Computed properties of LaSnRuTiO6 (F-43m)

LaSnRuTiO6 was derived from LaPbAlTiO6 (F-43m) by replacing Pb by Sn, then replacing Al by Ru.

PBE: plane-wave DFT (VASP), gave the structure
SevenNet-0: machine-learned potential, relaxed for itself
r2SCAN: meta-GGA DFT (VASP), relaxed for itself

Computing times, on virtual CPUs of a shared server
Method | k-points | Work | Runs | Total CPU time
PBE (VASP) | 7×7×7 | 4 cells of 10 atoms, relaxed | 32 | 47 min
r2SCAN (VASP) | 7×7×7 | 4 cells of 10 atoms, relaxed | 32 | 69 min
SevenNet-0 | n/a | 4 cells of 10 atoms, relaxed, some with phonons | 43 | 1.2 min
This crystal was computed as one of a series. A total includes any relaxation, mostly from another method's geometry, and further runs for band edges, spin states, other properties or references, whose cells and meshes can differ.

A machine-learned potential finds that this structure, once disturbed, distorts and gains at least 47 meV per atom. PBE often misses the gap of magnetic compounds like this one. The density of states is a broadened average over interpolated bands, and can be 20% or more from the value at the Fermi level itself. Bulk LaSnRuTiO6 was computed with parallel spins. At its relaxed geometry under PBE, one antiparallel start ends about 40 meV per magnetic atom higher, and no other order was tried.

Formation energy (eV/atom): PBE gives −2.155, SevenNet-0 gives −2.144, r2SCAN gives −2.393
Spin moment per atom (μB): PBE gives 0.10, r2SCAN gives 0.10
Volume per atom (Å³): PBE gives 12.37, SevenNet-0 gives 12.43, r2SCAN gives 12.17
Density of states at E_F (states/eV per atom): PBE gives 0.32, r2SCAN gives 0.28

It has no band gap in PBE, and the states at the Fermi level are mainly Ru d.

At 0 K, SevenNet-0 finds it unstable, with imaginary vibration at the zone centre (down to 200i cm⁻¹).

data_LaSnRuTiO6
_symmetry_space_group_name_H-M 'F-43m'
_symmetry_Int_Tables_number 216
_cell_length_a 7.909
_cell_length_b 7.909
_cell_length_c 7.909
_cell_angle_alpha 90
_cell_angle_beta 90
_cell_angle_gamma 90
loop_
_atom_site_label
_atom_site_fract_x
_atom_site_fract_y
_atom_site_fract_z
O1 0.0031 0.25 0.75
Ru1 0.25 0.25 0.25
Ti1 0.25 0.25 0.75
La1 0 0 0.5
Sn1 0 0 0